Relaxed structures from a DFT study of Ni on C's site in C (Fd-3m)

They can include metastable forms and reference structures, such as a clean host or a free molecule. Learned potentials proposed many of the starting structures, and made any amorphous part.

A periodic cell (C127Ni, charge -2, atomic moments summing to 1.6 μB), relaxed in r2SCAN:
128
Lattice="7.1195 -7.1195 0 7.1195 0 7.1195 0 -7.1195 7.1195" pbc="T T T"
C 4.882 -3.993 1.326
C 3.134 -2.246 1.329
C 6.573 -5.69 1.43
C 1.445 -0.609 1.502
C 5.772 -6.656 2.236
C 4.002 -4.893 2.226
C 2.223 -3.12 2.227
C 7.585 -8.489 2.261
C 6.676 -7.566 3.115
C 4.883 -5.793 3.126
C 8.451 -5.789 3.115
C 3.113 -4.006 3.111
C 6.68 -3.991 3.128
C 1.324 -2.252 3.142
C 4.897 -2.224 3.112
C 3.134 -0.439 3.136
C 7.571 -10.234 4.004
C 5.784 -8.451 4.006
C 9.344 -8.458 4.011
C 4.005 -6.667 4
C 7.562 -6.677 4.004
C 2.225 -4.89 3.997
C 5.78 -4.893 4.006
C 4.003 -3.114 4.004
C 6.674 -9.345 4.894
C 4.891 -7.563 4.894
C 8.454 -7.565 4.897
C 3.133 -5.789 4.872
C 6.674 -5.785 4.893
C 10.235 -5.785 4.895
C 1.323 -3.977 4.865
C 4.897 -4.004 4.896
C 8.454 -4.004 4.894
C 3.113 -2.222 4.897
C 6.68 -2.238 4.88
C 4.883 -0.435 4.881
C 7.584 -11.979 5.746
C 5.784 -10.232 5.788
C 9.343 -10.228 5.779
C 3.996 -8.45 5.787
C 7.561 -8.453 5.785
C 11.122 -8.455 5.781
C 5.78 -6.673 5.785
C 9.343 -6.675 5.786
C 2.235 -6.642 5.757
C 4.006 -4.891 5.78
C 7.561 -4.895 5.784
C 5.781 -3.115 5.784
C 1.446 -5.619 6.505
C 6.573 -0.538 6.577
C 6.678 -11.125 6.672
C 4.891 -9.343 6.675
C 8.454 -9.342 6.673
C 3.103 -7.56 6.678
C 6.671 -7.564 6.674
C 10.237 -7.564 6.674
C 4.89 -5.785 6.674
C 8.454 -5.784 6.674
C 12.02 -5.786 6.676
C 3.133 -3.983 6.678
C 6.674 -4.004 6.674
C 10.235 -4.005 6.675
C 4.882 -2.236 6.682
C 8.451 -2.223 6.679
C 9.355 -11.988 7.532
C 12.892 -8.466 7.545
Ni 7.671 -13.793 7.563
C 5.772 -12.002 7.582
C 4.005 -10.239 7.569
C 7.561 -10.234 7.562
C 11.125 -10.23 7.558
C 2.235 -8.48 7.596
C 5.78 -8.453 7.564
C 9.342 -8.453 7.563
C 3.992 -6.674 7.563
C 7.561 -6.674 7.564
C 11.127 -6.674 7.563
C 5.78 -4.895 7.562
C 9.343 -4.896 7.564
C 7.561 -3.113 7.566
C 8.451 -11.125 8.447
C 3.103 -5.789 8.45
C 6.673 -9.343 8.453
C 10.235 -9.343 8.451
C 4.89 -7.564 8.453
C 8.454 -7.564 8.454
C 12.019 -7.562 8.451
C 6.671 -5.784 8.453
C 10.236 -5.785 8.454
C 4.891 -4.005 8.454
C 8.454 -4.006 8.453
C 6.677 -2.223 8.456
C 11.115 -12.017 9.34
C 5.782 -10.233 9.344
C 9.338 -10.234 9.337
C 12.904 -10.235 9.34
C 4.006 -8.457 9.348
C 7.561 -8.453 9.343
C 11.124 -8.451 9.341
C 5.78 -6.676 9.342
C 9.342 -6.673 9.342
C 7.561 -4.895 9.342
C 9.354 -13.825 9.371
C 7.542 -12.001 9.357
C 10.229 -11.124 10.232
C 8.454 -9.344 10.233
C 12.015 -9.344 10.232
C 6.673 -7.563 10.233
C 10.236 -7.562 10.232
C 4.891 -5.785 10.232
C 8.454 -5.783 10.231
C 6.674 -4.004 10.233
C 11.125 -13.799 11.128
C 9.339 -12.018 11.124
C 12.902 -12.016 11.121
C 7.559 -10.234 11.123
C 11.121 -10.234 11.123
C 5.78 -8.455 11.121
C 9.339 -8.449 11.122
C 7.562 -6.673 11.123
C 12.015 -11.124 12.014
C 10.229 -9.343 12.014
C 8.452 -7.559 12.013
C 6.677 -5.782 12.011
C 12.892 -13.811 12.89
C 11.124 -12.016 12.906
C 9.337 -10.234 12.908
C 7.542 -8.467 12.889

A periodic cell (C127Ni), relaxed in r2SCAN:
128
Lattice="7.1195 -7.1195 0 7.1195 0 7.1195 0 -7.1195 7.1195" pbc="T T T"
C 4.895 -4.001 1.333
C 3.129 -2.246 1.343
C 6.606 -5.728 1.408
C 1.405 -0.636 1.546
C 5.784 -6.678 2.237
C 4.01 -4.897 2.222
C 2.225 -3.126 2.233
C 7.565 -8.52 2.297
C 6.673 -7.576 3.135
C 4.893 -5.788 3.122
C 8.454 -5.792 3.131
C 3.122 -4.008 3.11
C 6.674 -3.998 3.124
C 4.899 -2.226 3.115
C 3.133 -0.452 3.143
C 1.33 -2.263 3.155
C 7.561 -10.234 4.005
C 5.774 -8.456 4.014
C 9.345 -8.462 4.02
C 4.007 -6.673 3.997
C 7.559 -6.679 4.016
C 2.226 -4.887 3.989
C 5.785 -4.896 4.007
C 4.008 -3.114 4.005
C 6.67 -9.343 4.898
C 4.886 -7.564 4.9
C 8.455 -7.566 4.903
C 3.133 -5.777 4.867
C 6.672 -5.787 4.901
C 10.236 -5.786 4.9
C 1.33 -3.966 4.854
C 4.899 -4.003 4.894
C 8.453 -4.006 4.899
C 3.122 -2.221 4.9
C 6.674 -2.232 4.886
C 4.893 -0.441 4.888
C 7.564 -11.947 5.712
C 2.229 -6.647 5.741
C 5.775 -10.228 5.784
C 9.344 -10.222 5.777
C 7.559 -8.453 5.788
C 11.129 -8.451 5.787
C 3.987 -8.449 5.79
C 5.776 -6.675 5.788
C 9.344 -6.675 5.789
C 4.007 -4.89 5.779
C 7.561 -4.896 5.789
C 5.786 -3.115 5.786
C 1.405 -5.592 6.462
C 6.605 -0.501 6.602
C 6.675 -11.111 6.663
C 4.886 -9.341 6.675
C 8.454 -9.339 6.673
C 3.093 -7.554 6.682
C 6.669 -7.564 6.676
C 10.238 -7.563 6.676
C 4.887 -5.785 6.675
C 8.454 -5.785 6.677
C 12.018 -5.785 6.675
C 3.129 -3.983 6.666
C 6.672 -4.007 6.678
C 10.235 -4.007 6.677
C 4.894 -2.229 6.677
C 8.452 -2.233 6.683
C 9.341 -11.984 7.538
Ni 7.787 -13.795 7.564
C 5.789 -12.013 7.562
C 4.007 -10.24 7.567
C 7.559 -10.229 7.559
C 11.126 -10.228 7.563
C 2.222 -8.485 7.591
C 5.776 -8.452 7.564
C 9.344 -8.452 7.564
C 12.908 -8.456 7.568
C 3.988 -6.674 7.564
C 7.56 -6.674 7.564
C 11.128 -6.674 7.565
C 5.776 -4.896 7.565
C 9.344 -4.896 7.566
C 7.559 -3.12 7.57
C 8.451 -11.116 8.446
C 3.093 -5.795 8.447
C 6.672 -9.342 8.451
C 10.234 -9.342 8.453
C 4.887 -7.564 8.454
C 8.454 -7.563 8.452
C 12.018 -7.563 8.455
C 6.669 -5.785 8.452
C 10.238 -5.785 8.453
C 4.886 -4.008 8.454
C 8.455 -4.009 8.456
C 6.675 -2.237 8.466
C 11.106 -12.019 9.339
C 5.786 -10.234 9.343
C 9.339 -10.232 9.34
C 12.894 -10.24 9.345
C 7.561 -8.453 9.341
C 11.124 -8.453 9.342
C 5.776 -6.674 9.341
C 9.343 -6.674 9.34
C 7.559 -4.896 9.341
C 9.348 -13.821 9.388
C 7.57 -12.012 9.352
C 4.007 -8.459 9.351
C 10.226 -11.126 10.233
C 8.454 -9.342 10.23
C 12.009 -9.346 10.236
C 6.672 -7.562 10.228
C 10.235 -7.563 10.23
C 4.886 -5.785 10.229
C 8.455 -5.782 10.226
C 6.67 -4.005 10.231
C 11.127 -13.796 11.132
C 9.341 -12.016 11.131
C 12.893 -12.012 11.114
C 7.568 -10.234 11.124
C 11.115 -10.235 11.124
C 5.786 -8.453 11.122
C 9.34 -8.452 11.118
C 7.559 -6.669 11.113
C 12.009 -11.123 12.013
C 10.226 -9.343 12.015
C 8.453 -7.556 11.998
C 6.673 -5.772 11.994
C 12.903 -13.79 12.892
C 11.124 -12.016 12.907
C 9.34 -10.237 12.908
C 7.57 -8.456 12.897

A periodic cell (C127Ni, atomic moments summing to 1.6 μB), relaxed in r2SCAN:
128
Lattice="7.1195 -7.1195 0 7.1195 0 7.1195 0 -7.1195 7.1195" pbc="T T T"
C 4.874 -3.988 1.333
C 3.137 -2.242 1.335
C 6.529 -5.696 1.431
C 1.469 -0.583 1.474
C 5.752 -6.668 2.244
C 3.995 -4.893 2.226
C 2.227 -3.119 2.227
C 7.581 -8.479 2.252
C 6.676 -7.564 3.117
C 4.874 -5.788 3.131
C 8.454 -5.793 3.114
C 3.113 -4.005 3.114
C 6.668 -3.995 3.124
C 1.333 -2.244 3.134
C 4.899 -2.225 3.115
C 3.137 -0.445 3.133
C 7.569 -10.233 4.004
C 5.784 -8.454 4.005
C 9.346 -8.456 4.01
C 4.004 -6.673 4.001
C 7.561 -6.675 4.005
C 2.227 -4.893 3.998
C 5.78 -4.896 4.006
C 4.005 -3.114 4.004
C 6.675 -9.346 4.893
C 4.896 -7.563 4.893
C 8.454 -7.565 4.895
C 3.138 -5.786 4.873
C 6.674 -5.784 4.895
C 10.231 -5.784 4.892
C 1.334 -3.984 4.872
C 4.899 -4.003 4.893
C 8.453 -4.004 4.894
C 3.113 -2.224 4.894
C 6.669 -2.232 4.885
C 4.876 -0.442 4.88
C 7.583 -11.988 5.754
C 5.784 -10.236 5.784
C 9.345 -10.228 5.782
C 4.007 -8.455 5.782
C 7.562 -8.455 5.783
C 11.115 -8.455 5.784
C 2.254 -6.658 5.756
C 5.785 -6.675 5.784
C 9.34 -6.674 5.783
C 4.013 -4.89 5.779
C 7.563 -4.894 5.785
C 5.781 -3.114 5.785
C 1.467 -5.655 6.528
C 6.546 -0.526 6.583
C 6.677 -11.126 6.673
C 4.897 -9.346 6.674
C 8.453 -9.343 6.673
C 3.125 -7.563 6.673
C 6.676 -7.565 6.674
C 10.228 -7.563 6.674
C 4.899 -5.783 6.672
C 8.454 -5.784 6.673
C 11.998 -5.782 6.672
C 3.136 -3.987 6.672
C 6.674 -4.003 6.673
C 10.231 -4.003 6.674
C 4.878 -2.236 6.676
C 8.454 -2.222 6.682
C 9.369 -11.994 7.547
Ni 7.606 -13.783 7.573
C 5.753 -11.997 7.57
C 4.003 -10.235 7.564
C 7.562 -10.237 7.561
C 11.124 -10.231 7.563
C 2.253 -8.476 7.578
C 5.784 -8.455 7.563
C 9.34 -8.455 7.563
C 12.879 -8.464 7.562
C 4.009 -6.674 7.563
C 7.562 -6.674 7.563
C 11.115 -6.674 7.564
C 5.785 -4.894 7.563
C 9.339 -4.893 7.564
C 7.562 -3.114 7.565
C 8.453 -11.127 8.445
C 6.675 -9.344 8.452
C 10.23 -9.346 8.453
C 4.899 -7.565 8.454
C 8.453 -7.564 8.452
C 11.997 -7.566 8.457
C 3.124 -5.786 8.452
C 6.675 -5.784 8.454
C 10.228 -5.784 8.453
C 4.897 -4.003 8.452
C 8.454 -4.004 8.455
C 6.679 -2.224 8.454
C 7.557 -12.014 9.346
C 11.126 -12.014 9.343
C 5.781 -10.231 9.341
C 9.339 -10.238 9.342
C 12.904 -10.234 9.342
C 4.014 -8.458 9.347
C 7.562 -8.455 9.342
C 11.114 -8.457 9.346
C 5.784 -6.674 9.343
C 9.339 -6.674 9.342
C 7.562 -4.894 9.343
C 9.373 -13.811 9.368
C 10.232 -11.126 10.233
C 8.453 -9.345 10.232
C 12.015 -9.344 10.233
C 6.676 -7.564 10.232
C 10.23 -7.564 10.234
C 4.896 -5.784 10.234
C 8.454 -5.783 10.231
C 6.676 -4.003 10.234
C 11.124 -13.796 11.126
C 9.338 -12.016 11.122
C 12.905 -12.015 11.123
C 7.564 -10.233 11.124
C 11.121 -10.233 11.123
C 5.782 -8.451 11.121
C 9.339 -8.453 11.124
C 7.562 -6.672 11.121
C 12.014 -11.124 12.011
C 10.231 -9.343 12.014
C 8.456 -7.555 12.011
C 6.678 -5.783 12.011
C 12.876 -13.798 12.886
C 11.116 -12.012 12.901
C 9.339 -10.232 12.905
C 7.561 -8.451 12.901

A periodic cell (C127Ni, charge +2), relaxed in r2SCAN:
128
Lattice="7.1195 -7.1195 0 7.1195 0 7.1195 0 -7.1195 7.1195" pbc="T T T"
C 4.875 -3.984 1.346
C 3.13 -2.24 1.346
C 6.544 -5.642 1.476
C 1.459 -0.562 1.452
C 7.566 -8.47 2.241
C 5.768 -6.675 2.245
C 3.998 -4.893 2.227
C 2.224 -3.119 2.227
C 6.679 -7.562 3.127
C 4.875 -5.775 3.136
C 8.455 -5.786 3.128
C 3.113 -4.004 3.116
C 6.661 -3.984 3.135
C 1.34 -2.24 3.131
C 4.893 -2.223 3.114
C 3.13 -0.454 3.13
C 7.563 -10.234 4.005
C 5.784 -8.456 4.007
C 9.344 -8.456 4.009
C 4.003 -6.679 4.006
C 7.565 -6.674 4.011
C 2.224 -4.893 4.001
C 5.782 -4.894 4.013
C 4.004 -3.114 4.005
C 6.677 -9.343 4.896
C 4.898 -7.564 4.896
C 8.456 -7.564 4.899
C 3.131 -5.775 4.879
C 6.676 -5.784 4.9
C 10.235 -5.785 4.897
C 1.34 -3.988 4.878
C 4.893 -4.005 4.895
C 8.456 -4.007 4.897
C 3.113 -2.225 4.894
C 6.661 -2.245 4.874
C 4.875 -0.454 4.874
C 7.566 -11.997 5.768
C 5.784 -10.232 5.783
C 9.343 -10.23 5.783
C 4.008 -8.455 5.783
C 7.564 -8.453 5.785
C 11.117 -8.456 5.783
C 2.242 -6.679 5.77
C 5.786 -6.675 5.786
C 9.343 -6.674 5.786
C 4.009 -4.894 5.784
C 7.565 -4.896 5.786
C 5.782 -3.122 5.784
C 6.544 -0.587 6.533
C 1.46 -5.665 6.556
C 6.679 -11.112 6.676
C 4.898 -9.343 6.675
C 8.456 -9.34 6.674
C 3.127 -7.563 6.676
C 6.676 -7.564 6.676
C 10.232 -7.564 6.675
C 4.9 -5.785 6.675
C 8.455 -5.785 6.676
C 12.006 -5.788 6.677
C 3.132 -3.988 6.664
C 6.676 -4.009 6.675
C 10.235 -4.007 6.675
C 4.875 -2.245 6.664
C 8.456 -2.238 6.676
Ni 7.531 -13.792 7.563
C 5.768 -11.994 7.561
C 9.361 -12 7.571
C 4.003 -10.232 7.559
C 7.565 -10.228 7.564
C 11.123 -10.235 7.571
C 2.24 -8.468 7.558
C 5.785 -8.453 7.564
C 9.344 -8.453 7.565
C 12.888 -8.474 7.567
C 4.011 -6.674 7.564
C 7.564 -6.675 7.565
C 11.12 -6.675 7.565
C 5.786 -4.896 7.566
C 9.344 -4.896 7.564
C 7.565 -3.121 7.564
C 8.455 -11.112 8.453
C 6.676 -9.34 8.454
C 10.234 -9.342 8.454
C 4.899 -7.564 8.454
C 8.455 -7.564 8.454
C 12.005 -7.562 8.453
C 3.127 -5.786 8.453
C 6.676 -5.785 8.454
C 10.232 -5.784 8.455
C 4.898 -4.006 8.455
C 8.456 -4.009 8.454
C 6.679 -2.236 8.453
C 11.128 -12.013 9.346
C 5.782 -10.226 9.345
C 9.347 -10.231 9.345
C 12.904 -10.236 9.346
C 4.009 -8.454 9.344
C 7.565 -8.453 9.343
C 11.123 -8.456 9.346
C 5.785 -6.674 9.343
C 9.343 -6.675 9.343
C 7.564 -4.895 9.343
C 9.36 -13.789 9.358
C 7.574 -11.995 9.364
C 10.236 -11.125 10.234
C 8.457 -9.342 10.232
C 12.016 -9.345 10.235
C 6.675 -7.564 10.23
C 10.234 -7.564 10.232
C 4.897 -5.785 10.233
C 8.456 -5.784 10.23
C 6.677 -4.006 10.233
C 11.122 -13.789 11.123
C 9.347 -12.013 11.128
C 12.903 -12.012 11.122
C 7.574 -10.234 11.124
C 11.124 -10.235 11.125
C 5.782 -8.455 11.117
C 9.346 -8.455 11.121
C 7.565 -6.674 11.118
C 12.016 -11.125 12.015
C 10.236 -9.344 12.014
C 8.455 -7.562 12.002
C 6.679 -5.786 12.002
C 12.887 -13.793 12.883
C 11.123 -12.014 12.904
C 9.347 -10.238 12.903
C 7.574 -8.474 12.885

A periodic cell (C127Ni, charge -4), relaxed in r2SCAN:
128
Lattice="7.1195 -7.1195 0 7.1195 0 7.1195 0 -7.1195 7.1195" pbc="T T T"
C 4.876 -3.986 1.325
C 3.131 -2.24 1.325
C 6.543 -5.666 1.456
C 1.463 -0.576 1.467
C 7.59 -8.458 2.226
C 5.774 -6.646 2.232
C 3.999 -4.893 2.225
C 2.222 -3.116 2.227
C 6.683 -7.557 3.102
C 4.876 -5.792 3.132
C 8.453 -5.788 3.106
C 3.11 -4.007 3.11
C 6.682 -3.987 3.128
C 1.325 -2.243 3.133
C 4.896 -2.222 3.112
C 3.131 -0.435 3.131
C 7.584 -10.235 4.005
C 9.342 -8.458 4.006
C 5.788 -8.447 4.001
C 4.003 -6.662 4.001
C 7.564 -6.671 3.999
C 2.223 -4.892 4.002
C 5.778 -4.892 4.006
C 4.001 -3.115 4.004
C 6.679 -9.345 4.889
C 4.892 -7.562 4.891
C 8.453 -7.563 4.891
C 3.131 -5.795 4.877
C 6.674 -5.784 4.893
C 10.238 -5.788 4.891
C 1.327 -3.986 4.876
C 4.897 -4.006 4.896
C 8.458 -4.001 4.891
C 3.111 -2.222 4.897
C 6.683 -2.238 4.878
C 4.874 -0.436 4.877
C 7.589 -12.01 5.781
C 5.791 -10.236 5.787
C 9.342 -10.232 5.782
C 7.563 -8.454 5.783
C 11.118 -8.456 5.784
C 4.003 -8.448 5.791
C 5.781 -6.673 5.783
C 9.341 -6.674 5.781
C 2.23 -6.645 5.774
C 4.004 -4.894 5.78
C 7.565 -4.893 5.783
C 5.78 -3.116 5.781
C 1.464 -5.653 6.539
C 6.545 -0.562 6.553
C 6.68 -11.135 6.681
C 4.894 -9.349 6.675
C 8.452 -9.344 6.675
C 3.108 -7.561 6.676
C 6.674 -7.564 6.673
C 10.234 -7.563 6.673
C 4.892 -5.783 6.674
C 8.455 -5.782 6.672
C 12.021 -5.789 6.678
C 3.132 -3.989 6.683
C 6.674 -4.003 6.673
C 10.239 -4.004 6.675
C 4.877 -2.244 6.682
C 8.454 -2.217 6.676
C 9.351 -12.002 7.533
C 12.893 -8.46 7.534
Ni 7.594 -13.792 7.565
C 5.773 -12.008 7.593
C 4.001 -10.236 7.574
C 7.565 -10.24 7.565
C 11.12 -10.23 7.553
C 2.234 -8.464 7.594
C 5.782 -8.456 7.564
C 9.343 -8.456 7.564
C 3.997 -6.674 7.564
C 7.562 -6.674 7.563
C 11.125 -6.675 7.564
C 5.783 -4.894 7.564
C 9.343 -4.892 7.563
C 7.564 -3.109 7.561
C 12.022 -7.559 8.449
C 3.108 -5.785 8.449
C 6.68 -2.213 8.446
C 8.452 -11.131 8.454
C 6.675 -9.346 8.454
C 10.239 -9.344 8.454
C 4.893 -7.564 8.454
C 8.456 -7.566 8.454
C 6.674 -5.785 8.455
C 10.234 -5.784 8.453
C 4.893 -4.001 8.451
C 8.453 -4.004 8.452
C 11.122 -12.02 9.337
C 5.777 -10.231 9.344
C 9.337 -10.236 9.338
C 12.909 -10.232 9.337
C 4.005 -8.454 9.346
C 7.565 -8.454 9.343
C 11.128 -8.446 9.338
C 5.781 -6.676 9.346
C 9.343 -6.673 9.345
C 7.563 -4.894 9.344
C 9.352 -13.823 9.351
C 7.529 -12.005 9.355
C 10.234 -11.126 10.232
C 8.455 -9.347 10.237
C 12.019 -9.342 10.231
C 6.676 -7.565 10.235
C 10.238 -7.561 10.236
C 4.894 -5.784 10.237
C 8.453 -5.785 10.234
C 6.679 -4.001 10.236
C 11.123 -13.805 11.125
C 9.336 -12.02 11.12
C 12.91 -12.019 11.127
C 7.563 -10.235 11.124
C 11.125 -10.234 11.123
C 5.776 -8.454 11.121
C 9.336 -8.449 11.126
C 7.564 -6.675 11.128
C 12.018 -11.127 12.016
C 10.234 -9.342 12.015
C 8.451 -7.562 12.019
C 6.682 -5.791 12.026
C 12.893 -13.822 12.897
C 11.127 -12.021 12.909
C 9.338 -10.23 12.91
C 7.53 -8.463 12.893

A periodic cell (C127Ni, charge -3, atomic moments summing to 0.8 μB), relaxed in r2SCAN:
128
Lattice="7.1195 -7.1195 0 7.1195 0 7.1195 0 -7.1195 7.1195" pbc="T T T"
C 4.875 -3.986 1.323
C 3.133 -2.243 1.324
C 6.539 -5.688 1.432
C 1.473 -0.588 1.479
C 7.59 -8.465 2.236
C 5.763 -6.649 2.233
C 3.998 -4.891 2.225
C 2.222 -3.116 2.226
C 6.678 -7.56 3.103
C 4.875 -5.794 3.131
C 8.45 -5.789 3.104
C 3.109 -4.006 3.11
C 6.678 -3.992 3.125
C 1.323 -2.245 3.134
C 4.895 -2.221 3.112
C 3.134 -0.435 3.133
C 7.576 -10.233 4.003
C 9.342 -8.456 4.005
C 5.787 -8.448 4
C 4.003 -6.664 4
C 7.561 -6.674 3.997
C 2.223 -4.891 4.001
C 5.777 -4.892 4.005
C 4 -3.114 4.003
C 6.676 -9.344 4.891
C 4.893 -7.562 4.89
C 8.453 -7.563 4.892
C 3.133 -5.793 4.873
C 6.673 -5.782 4.89
C 10.233 -5.784 4.891
C 1.323 -3.983 4.872
C 4.895 -4.004 4.896
C 8.453 -4.002 4.891
C 3.11 -2.22 4.896
C 6.679 -2.233 4.883
C 4.876 -0.432 4.877
C 7.59 -12.001 5.77
C 5.788 -10.236 5.787
C 9.342 -10.23 5.779
C 7.562 -8.454 5.782
C 11.118 -8.454 5.781
C 4.003 -8.447 5.788
C 5.782 -6.672 5.782
C 9.34 -6.674 5.782
C 2.24 -6.642 5.767
C 4.005 -4.891 5.78
C 7.56 -4.892 5.782
C 5.778 -3.113 5.783
C 1.472 -5.643 6.524
C 6.549 -0.533 6.58
C 6.678 -11.133 6.676
C 4.893 -9.346 6.673
C 8.452 -9.344 6.673
C 3.111 -7.561 6.674
C 6.673 -7.564 6.672
C 10.232 -7.563 6.673
C 4.894 -5.783 6.672
C 8.453 -5.782 6.671
C 12.013 -5.785 6.675
C 3.132 -3.984 6.681
C 6.673 -4 6.673
C 10.233 -4.001 6.673
C 4.877 -2.239 6.683
C 8.452 -2.214 6.678
C 9.36 -11.997 7.531
C 12.884 -8.46 7.54
Ni 7.622 -13.786 7.569
C 5.763 -12.004 7.587
C 4.002 -10.236 7.57
C 7.561 -10.239 7.562
C 11.122 -10.229 7.556
C 2.242 -8.469 7.594
C 5.782 -8.454 7.563
C 9.339 -8.454 7.562
C 3.999 -6.673 7.562
C 7.561 -6.673 7.563
C 11.12 -6.673 7.563
C 5.781 -4.892 7.563
C 9.34 -4.892 7.563
C 7.562 -3.107 7.563
C 8.45 -11.131 8.446
C 3.111 -5.786 8.45
C 6.679 -2.213 8.45
C 6.672 -9.345 8.453
C 10.233 -9.345 8.452
C 4.893 -7.563 8.452
C 8.453 -7.564 8.454
C 12.013 -7.56 8.451
C 6.673 -5.782 8.454
C 10.231 -5.783 8.453
C 4.893 -4 8.453
C 8.452 -4.002 8.452
C 7.534 -12.007 9.349
C 11.121 -12.018 9.337
C 5.777 -10.232 9.343
C 9.336 -10.237 9.338
C 12.907 -10.229 9.339
C 4.005 -8.455 9.345
C 7.56 -8.453 9.344
C 11.12 -8.448 9.339
C 5.78 -6.674 9.343
C 9.339 -6.672 9.344
C 7.562 -4.893 9.343
C 9.36 -13.824 9.358
C 10.232 -11.124 10.231
C 8.453 -9.345 10.234
C 12.014 -9.34 10.231
C 6.673 -7.562 10.235
C 10.233 -7.561 10.235
C 4.893 -5.782 10.235
C 8.451 -5.784 10.234
C 6.676 -4.001 10.234
C 11.123 -13.8 11.126
C 9.335 -12.018 11.118
C 12.907 -12.016 11.126
C 7.556 -10.232 11.123
C 11.121 -10.232 11.123
C 5.778 -8.452 11.122
C 9.336 -8.448 11.125
C 7.561 -6.673 11.129
C 12.014 -11.124 12.014
C 10.231 -9.34 12.015
C 8.452 -7.557 12.02
C 6.678 -5.785 12.022
C 12.884 -13.816 12.894
C 11.12 -12.017 12.906
C 9.335 -10.229 12.907
C 7.536 -8.456 12.898

A periodic cell (C127Ni, charge -1, atomic moments summing to 2.4 μB), relaxed in r2SCAN:
128
Lattice="7.1195 -7.1195 0 7.1195 0 7.1195 0 -7.1195 7.1195" pbc="T T T"
C 4.878 -3.985 1.33
C 3.132 -2.244 1.331
C 6.549 -5.658 1.46
C 1.457 -0.566 1.456
C 7.582 -8.475 2.245
C 5.763 -6.657 2.247
C 4.001 -4.893 2.226
C 2.224 -3.119 2.228
C 6.677 -7.563 3.117
C 4.879 -5.789 3.133
C 8.454 -5.786 3.115
C 3.116 -4.006 3.112
C 6.678 -3.987 3.131
C 1.329 -2.242 3.131
C 4.894 -2.222 3.111
C 3.132 -0.441 3.133
C 7.568 -10.234 4.004
C 5.785 -8.454 4.005
C 9.344 -8.458 4.009
C 4.003 -6.67 4.003
C 7.564 -6.674 4.004
C 2.224 -4.89 3.999
C 5.781 -4.892 4.01
C 4.004 -3.114 4.004
C 6.677 -9.343 4.894
C 4.895 -7.564 4.894
C 8.456 -7.564 4.895
C 3.132 -5.788 4.875
C 6.675 -5.785 4.895
C 10.235 -5.785 4.894
C 1.328 -3.987 4.876
C 4.894 -4.007 4.897
C 8.454 -4.004 4.894
C 3.116 -2.223 4.896
C 6.678 -2.242 4.876
C 4.878 -0.44 4.874
C 7.582 -11.993 5.763
C 5.785 -10.233 5.784
C 9.344 -10.229 5.779
C 4.003 -8.451 5.786
C 7.565 -8.453 5.785
C 11.12 -8.455 5.782
C 2.245 -6.654 5.761
C 5.783 -6.674 5.784
C 9.343 -6.674 5.785
C 4.006 -4.894 5.784
C 7.562 -4.894 5.784
C 5.781 -3.121 5.781
C 6.549 -0.57 6.547
C 1.457 -5.662 6.551
C 6.677 -11.121 6.675
C 4.894 -9.344 6.674
C 8.456 -9.343 6.674
C 3.114 -7.562 6.676
C 6.675 -7.564 6.674
C 10.234 -7.565 6.673
C 4.896 -5.785 6.675
C 8.454 -5.783 6.673
C 12.015 -5.788 6.677
C 3.132 -3.985 6.677
C 6.675 -4.005 6.674
C 10.235 -4.004 6.674
C 4.878 -2.243 6.678
C 8.454 -2.226 6.676
C 9.365 -11.991 7.544
C 12.882 -8.476 7.547
Ni 7.56 -13.793 7.563
C 5.763 -11.991 7.58
C 4.003 -10.235 7.567
C 7.564 -10.233 7.564
C 11.123 -10.233 7.56
C 2.245 -8.476 7.584
C 5.783 -8.453 7.563
C 9.342 -8.453 7.564
C 4.002 -6.674 7.563
C 7.564 -6.674 7.563
C 11.122 -6.674 7.564
C 5.783 -4.895 7.564
C 9.343 -4.896 7.563
C 7.564 -3.115 7.563
C 8.454 -11.122 8.451
C 6.675 -9.343 8.453
C 10.235 -9.344 8.453
C 4.896 -7.563 8.452
C 8.454 -7.564 8.454
C 12.015 -7.561 8.45
C 3.114 -5.786 8.451
C 6.675 -5.784 8.453
C 10.234 -5.783 8.454
C 4.895 -4.005 8.454
C 8.456 -4.005 8.453
C 6.678 -2.227 8.453
C 11.122 -12.017 9.341
C 5.781 -10.227 9.346
C 9.342 -10.233 9.342
C 12.904 -10.235 9.343
C 4.006 -8.454 9.344
C 7.562 -8.454 9.343
C 11.123 -8.45 9.34
C 5.783 -6.674 9.343
C 9.342 -6.674 9.342
C 7.565 -4.895 9.342
C 9.365 -13.814 9.366
C 7.548 -11.991 9.365
C 10.235 -11.124 10.233
C 8.454 -9.344 10.233
C 12.015 -9.341 10.231
C 6.675 -7.563 10.232
C 10.235 -7.563 10.233
C 4.895 -5.784 10.233
C 8.456 -5.784 10.232
C 6.677 -4.005 10.233
C 11.123 -13.797 11.124
C 9.342 -12.015 11.123
C 12.904 -12.014 11.123
C 7.56 -10.234 11.123
C 11.125 -10.233 11.123
C 5.781 -8.457 11.117
C 9.342 -8.452 11.123
C 7.564 -6.674 11.123
C 12.014 -11.126 12.016
C 10.235 -9.343 12.014
C 8.454 -7.562 12.012
C 6.677 -5.785 12.01
C 12.882 -13.81 12.88
C 11.123 -12.018 12.907
C 9.342 -10.234 12.905
C 7.548 -8.476 12.881
